Relaxed structures: GaNbO4

The amount of Zn in GaNbO4 was varied, by putting it in place of one Ga atom in cells of 36 and 24 atoms. In each cell the atoms and the lattice relaxed.

Zn substituting for Ga in GaNbO4 (C2/m), 16.7% Zn, spin-polarized, relaxed in HSE06:
36
Lattice="-2.0347 -3.7757 6.3199 4.2572 1.8938 6.3097 -6.2977 5.6759 0.0194" pbc="T T T"
O -2.373 1.86 1.891
Zn -4.554 5.658 1.87
O -3.927 3.787 2.327
O -0.151 -0.007 2.399
O -1.956 3.711 4.044
O -2.037 -0.034 4.083
O -4.367 1.845 4.074
Ga -3.849 3.679 4.332
O -4.23 5.677 4.335
Ga -3.924 -0.025 4.353
O -5.949 3.811 4.412
O 0.311 1.838 4.472
Nb -0.269 -0.024 4.622
Nb -6.47 1.892 4.557
Nb -0.187 3.747 4.62
O 2.594 1.882 6.227
O -3.776 3.785 6.22
O -3.801 -0.026 6.254
O -6.652 1.896 6.295
O -0.366 -0.064 6.409
O -0.312 3.786 6.4
Nb -3.879 -0.002 8.037
Nb 2.382 1.873 8.013
Nb -3.879 3.763 8.017
O 1.885 -0.01 8.166
O -4.193 1.885 8.218
Ga -0.205 -0.037 8.298
Ga -0.18 3.775 8.29
O 0.321 -1.924 8.633
O -2.099 -0.089 8.632
O 0.271 1.864 8.55
O -2.088 3.838 8.574
O -3.991 3.837 10.293
O -0.121 0.001 10.408
Ga 0.44 -1.81 10.652
O -1.77 1.866 10.705

Zn substituting for Ga in GaNbO4 (C2/m), 16.7% Zn, spin-polarized, relaxed in PBEsol:
36
Lattice="-2.0436 -3.7911 6.2858 4.2665 1.8952 6.2689 -6.3101 5.6863 0.0166" pbc="T T T"
O -2.381 1.872 1.876
Zn -4.489 5.668 1.999
O -0.147 -0.019 2.333
O -3.946 3.761 2.26
O -2.017 -0.027 4.014
O -1.969 3.76 3.992
O -4.37 1.876 4.068
O -4.355 5.671 4.069
Ga -3.911 -0.027 4.312
Ga -3.877 3.764 4.307
O 0.3 1.863 4.413
O -5.993 3.784 4.419
Nb -0.221 -0.022 4.562
Nb -6.487 1.883 4.599
Nb -0.185 3.759 4.578
O -3.775 -0.039 6.196
O 2.558 1.858 6.175
O -3.748 3.799 6.189
O -0.35 -0.027 6.362
O -6.626 1.876 6.375
O -0.34 3.772 6.37
Nb -3.889 -0.015 7.989
Nb 2.381 1.871 7.976
Nb -3.882 3.764 7.989
O 1.887 -0.025 8.146
Ga -0.213 -0.022 8.244
O -4.241 1.877 8.166
Ga -0.202 3.765 8.254
O 0.322 -1.906 8.526
O 0.256 1.869 8.513
O -2.103 -0.079 8.581
O -2.095 3.823 8.576
O -0.111 -0.032 10.332
O -4.008 3.782 10.272
Ga 0.4 -1.908 10.583
O -1.741 1.868 10.669

Zn substituting for Ga in GaNbO4 (C2/m), 16.7% Zn, spin-polarized, relaxed in r2SCAN:
36
Lattice="-2.0426 -3.794 6.3009 4.2514 1.8964 6.2796 -6.2942 5.6907 0.0207" pbc="T T T"
O -2.381 1.874 1.883
Zn -4.469 5.673 2.014
O -0.149 -0.02 2.334
O -3.947 3.764 2.27
O -2.022 -0.029 4.033
O -1.972 3.761 4.007
O -4.355 1.875 4.078
O -4.329 5.677 4.079
Ga -3.911 -0.028 4.319
Ga -3.873 3.762 4.314
O 0.299 1.863 4.424
O -5.975 3.789 4.434
Nb -0.232 -0.022 4.585
Nb -6.477 1.885 4.627
Nb -0.192 3.761 4.602
O -3.774 -0.04 6.203
O 2.546 1.859 6.177
O -3.744 3.803 6.194
O -0.351 -0.028 6.384
O -6.61 1.879 6.402
O -0.341 3.774 6.393
Nb -3.88 -0.015 7.995
Nb 2.372 1.871 7.976
Nb -3.871 3.767 7.992
O 1.872 -0.027 8.162
O -4.233 1.879 8.184
Ga -0.215 -0.019 8.266
Ga -0.203 3.765 8.277
O 0.306 -1.908 8.547
O 0.239 1.87 8.531
O -2.098 -0.081 8.592
O -2.09 3.828 8.588
O -4.009 3.789 10.304
O -0.112 -0.03 10.354
Ga 0.391 -1.903 10.601
O -1.747 1.869 10.696

Zn substituting for Ga in GaNbO4 (C2/m), 16.7% Zn, spin-polarized, relaxed in r2SCAN+rVV10:
36
Lattice="-2.0381 -3.7871 6.2875 4.2389 1.8929 6.2652 -6.2772 5.6802 0.0216" pbc="T T T"
O -2.373 1.87 1.884
Zn -4.455 5.661 2.013
O -0.145 -0.022 2.331
O -3.94 3.758 2.262
O -2.019 -0.028 4.02
O -1.968 3.752 3.996
O -4.341 1.873 4.073
O -4.313 5.664 4.07
Ga -3.902 -0.027 4.308
Ga -3.863 3.753 4.306
O 0.302 1.859 4.409
O -5.959 3.782 4.425
Nb -0.231 -0.023 4.573
Nb -6.46 1.881 4.618
Nb -0.19 3.755 4.59
O -3.764 -0.041 6.187
O 2.538 1.854 6.161
O -3.733 3.799 6.181
O -0.355 -0.027 6.371
O -6.593 1.874 6.393
O -0.341 3.768 6.38
Nb -3.872 -0.016 7.978
Nb 2.363 1.868 7.96
Nb -3.864 3.761 7.978
O 1.86 -0.026 8.15
Ga -0.214 -0.019 8.248
O -4.222 1.876 8.173
Ga -0.205 3.759 8.259
O 0.3 -1.907 8.524
O 0.233 1.869 8.51
O -2.092 -0.084 8.578
O -2.085 3.826 8.576
O -0.11 -0.029 10.332
O -4.002 3.784 10.28
Ga 0.385 -1.899 10.577
O -1.744 1.867 10.666

Zn substituting for Ga in GaNbO4 (C2/m), 25% Zn, spin-polarized, relaxed in HSE06:
24
Lattice="6.3257 1.8941 -0.0202 0.0034 7.5651 -0.0115 -2.0469 3.7721 6.3287" pbc="T T T"
O 1.721 3.764 0.078
Nb 4.475 5.656 1.677
Nb 4.456 9.425 1.678
Zn 1.755 7.537 1.84
O 3.937 3.762 1.854
O 4.124 7.535 1.853
Ga 1.867 3.762 1.964
O -0.05 3.712 2.255
O 2.363 5.666 2.3
O 2.378 9.42 2.301
O -0.145 7.587 2.384
O 4.364 5.606 3.954
O 1.928 3.773 4.077
O 4.301 9.472 4.079
Ga 2.495 5.57 4.322
O 2.056 7.511 4.302
Ga 2.411 9.5 4.318
O 0.277 5.681 4.388
O 0.348 9.399 4.407
Nb -0.179 3.765 4.545
Nb -0.26 7.54 4.614
O 2.57 5.656 6.221
O 2.513 9.396 6.211
O -0.366 11.327 6.27

Zn substituting for Ga in GaNbO4 (C2/m), 25% Zn, spin-polarized, relaxed in PBEsol:
24
Lattice="6.3294 1.8951 -0.0204 -0.0013 7.585 0.0021 -2.0546 3.7946 6.2857" pbc="T T T"
O 1.712 3.762 0.076
O 1.721 7.571 0.068
Nb 4.477 5.674 1.691
Nb 4.452 9.454 1.686
O 3.943 3.778 1.862
O 4.082 7.555 1.859
Ga 1.838 3.77 1.955
Zn 1.822 7.563 1.974
O 2.359 5.648 2.239
O -0.057 3.735 2.286
O -0.139 7.614 2.335
O 2.354 9.479 2.252
O 4.352 5.656 3.964
O 4.315 9.463 4.003
O 1.938 3.778 4.052
O 1.951 7.555 4.053
Ga 2.444 5.659 4.289
Ga 2.414 9.466 4.296
O 0.292 5.675 4.376
O 0.316 9.453 4.412
Nb -0.186 3.773 4.576
Nb -0.218 7.561 4.559
O 2.555 5.694 6.166
O 2.545 9.436 6.177

Zn substituting for Ga in GaNbO4 (C2/m), 25% Zn, spin-polarized, relaxed in r2SCAN:
24
Lattice="6.3186 1.8957 -0.0248 -0.001 7.5868 0.0018 -2.0552 3.7952 6.299" pbc="T T T"
O 1.709 3.762 0.082
O 1.72 7.573 0.075
Nb 4.475 5.674 1.676
Nb 4.447 9.457 1.67
O 3.922 3.78 1.867
O 4.082 7.556 1.852
Ga 1.837 3.77 1.961
Zn 1.825 7.564 1.987
O 2.343 5.653 2.245
O -0.053 3.73 2.283
O -0.142 7.621 2.336
O 2.341 9.477 2.256
O 4.34 5.655 3.974
O 4.298 9.468 4.017
O 1.938 3.778 4.058
O 1.963 7.557 4.053
Ga 2.438 5.654 4.29
Ga 2.402 9.474 4.299
O 0.291 5.678 4.386
O 0.316 9.453 4.424
Nb -0.192 3.774 4.598
Nb -0.231 7.563 4.58
O 2.546 5.705 6.164
O 2.535 9.428 6.178

Zn substituting for Ga in GaNbO4 (C2/m), 25% Zn, spin-polarized, relaxed in r2SCAN+rVV10:
24
Lattice="6.2998 1.8914 -0.0252 -0.0019 7.5721 0.0022 -2.0502 3.7884 6.2858" pbc="T T T"
O 1.7 3.752 0.083
O 1.715 7.561 0.082
Nb 4.459 5.661 1.673
Nb 4.433 9.44 1.666
O 3.908 3.772 1.868
O 4.07 7.541 1.854
Ga 1.828 3.762 1.957
Zn 1.822 7.548 1.987
O 2.33 5.642 2.234
O 2.328 9.458 2.248
O -0.052 3.72 2.284
O -0.138 7.611 2.332
O 4.323 5.643 3.965
O 1.959 7.542 4.041
O 4.282 9.449 4.004
O 1.935 3.772 4.051
Ga 2.427 5.643 4.279
Ga 2.393 9.456 4.289
O 0.291 5.667 4.37
O 0.316 9.436 4.416
Nb -0.192 3.767 4.59
Nb -0.23 7.548 4.569
O 2.538 5.696 6.148
O 2.529 9.408 6.163
